Relaxed structures: Si5C2Ge3

Films of Si5C2Ge3 with (100) faces were cut to different thicknesses. Each has the bulk's composition, and bare surfaces. Indices refer to the conventional cell of the ordered crystal (Imm2). The in-plane lattice was held at the bulk's, and all atoms relaxed.

The (100) surface of Si5C2Ge3 (Imm2), 3.5 Å film, relaxed in PBEsol (GPAW):
20
Lattice="4.9428 0 0 0 18.5494 0 0 0 14.7487" pbc="T T F"
Ge 3.467 7.281 5.761
Ge 3.467 11.268 5.761
Ge 3.411 0 6.167
Si 2.649 9.275 6.99
C 3.487 3.717 7.101
Si 2.688 5.364 7.059
Si 2.688 13.186 7.059
C 3.487 14.832 7.101
Si 0.304 7.224 7.291
Si 0.304 11.326 7.291
Si 2.775 2.051 7.457
Si 2.775 16.499 7.457
C 1.016 5.557 7.647
C 1.016 12.992 7.647
Si 0.216 3.911 7.69
Si 0.216 14.638 7.69
Si 0.177 0 7.759
Ge 0.939 9.275 8.581
Ge 0.995 1.994 8.988
Ge 0.995 16.556 8.988

The (100) surface of Si5C2Ge3 (Imm2), 5.2 Å film, relaxed in PBEsol (GPAW):
30
Lattice="4.9428 0 0 0 18.5494 0 0 0 16.4974" pbc="T T F"
Ge 4.245 0 5.759
Ge 3.668 7.197 5.981
Ge 3.668 11.352 5.981
Si 2.93 1.925 6.59
Si 2.93 16.624 6.59
C 3.559 3.609 6.808
C 3.559 14.94 6.808
Si 2.588 5.192 6.976
Si 2.7 9.275 7.041
Si 2.588 13.357 6.976
Si 4.344 0 8.249
Ge 1.188 1.692 8.249
Si 4.779 3.699 8.249
C 1.082 5.184 8.249
Si 4.63 6.54 8.249
Ge 0.103 9.275 8.249
Si 4.63 12.009 8.249
C 1.082 13.365 8.249
Si 4.779 14.851 8.249
Ge 1.188 16.858 8.249
Si 2.588 5.192 9.522
Si 2.7 9.275 9.456
Si 2.588 13.357 9.522
C 3.559 3.609 9.689
C 3.559 14.94 9.689
Si 2.93 1.925 9.907
Si 2.93 16.624 9.907
Ge 3.668 7.197 10.517
Ge 3.668 11.352 10.517
Ge 4.245 0 10.739

The (100) surface of Si5C2Ge3 (Imm2), 7.0 Å film, relaxed in PBEsol (GPAW):
40
Lattice="4.9428 0 0 0 18.5494 0 0 0 18.2461" pbc="T T F"
Ge 3.65 7.049 5.883
Ge 3.65 11.5 5.883
Ge 4.282 0 6.173
Si 2.968 9.275 6.786
Si 2.944 2.017 6.882
C 3.499 3.743 6.918
C 3.499 14.806 6.918
Si 2.944 16.533 6.882
Si 2.492 5.254 7.001
Si 2.492 13.296 7.001
Ge 0.767 9.275 7.7
Si 0.029 6.885 7.949
Si 0.029 11.664 7.949
Si 4.709 3.913 8.297
C 1.114 5.328 8.269
C 1.114 13.221 8.269
Si 4.709 14.637 8.297
Ge 1.117 1.959 8.363
Ge 1.117 16.591 8.363
Si 4.775 0 8.658
Si 2.303 9.275 9.588
Si 2.237 5.362 9.949
Ge 3.588 7.316 9.883
Ge 3.588 11.233 9.883
Si 2.237 13.187 9.949
C 3.586 3.947 9.977
C 3.586 14.603 9.977
Si 2.5 2.389 10.297
Si 2.5 16.16 10.297
Ge 3.239 0 10.546
Si 0.021 4.021 11.245
Si 0.021 14.528 11.245
C 1.028 5.531 11.328
C 1.028 13.018 11.328
Si 0.473 7.258 11.364
Si 0.473 11.291 11.364
Si 0.496 0 11.46
Ge 1.811 9.275 12.073
Ge 1.178 2.225 12.363
Ge 1.178 16.324 12.363
